Trigonal Ni5CuSn6 from first principles

Ni5CuSn6 was built from Au5CuSn6 (P-3m1; itself made from AuSn by substitution) by replacing Au by Ni.

How was it computed?
We optimised the atoms and lattice with plane-wave PBEsol in VASP, keeping the symmetry. For comparison we relaxed it with the machine-learned potential SevenNet-l3i5 and r2SCAN (our DFT code).

Computing times, on virtual CPUs of a shared Intel Xeon (Granite Rapids) server
Method | k-points | One run
PBEsol (VASP) | 9×9×2 | not given
r2SCAN (our DFT code) | 9×9×2 | 2.4 min on 1 CPU
SevenNet-l3i5 | n/a | under 1 s on 1 CPU
One run is the wall time to compute the 12-atom cell from scratch, at fixed geometry with those k-points, plus any analysis of its bands, orbitals and charges, which differs between methods.

The density of states is a broadened average over interpolated bands, and can be 20% or more from the value at the Fermi level itself. The properties listed below are for a state with no moment on Ni.

Where are the atoms?
The crystal is trigonal (P-3m1). Its primitive cell in POSCAR format:
Ni5CuSn6
1.0
3.9586 0 0
-1.9793 3.4283 0
0 0 15.0211
Cu Sn Ni
1 6 5
Direct
0 0 0.5
0.6667 0.3333 0.083
0.3333 0.6667 0.917
0.6667 0.3333 0.4104
0.3333 0.6667 0.2482
0.6667 0.3333 0.7518
0.3333 0.6667 0.5896
0 0 0
0 0 0.8339
0 0 0.3323
0 0 0.1661
0 0 0.6677

What does the calculation predict?
Formation energy (eV/atom): PBEsol gives −0.272, SevenNet-l3i5 gives −0.205, r2SCAN gives −0.174
Volume per atom (Å³): PBEsol gives 16.99, SevenNet-l3i5 gives 17.56, r2SCAN gives 17.23
Bulk modulus (GPa): SevenNet-l3i5 gives 108
Density of states within 0.4 eV of E_F (states/eV per atom): PBEsol gives 0.48, r2SCAN gives 0.46
Shear modulus (GPa): SevenNet-l3i5 gives 22
Highest phonon at Γ (cm⁻¹): SevenNet-l3i5 gives 257

It has no band gap in PBEsol, and the states at the Fermi level are mainly Ni d and Sn p.

What is known of its stability?
At 0 K, PBEsol in our DFT code finds no imaginary vibration at the zone centre.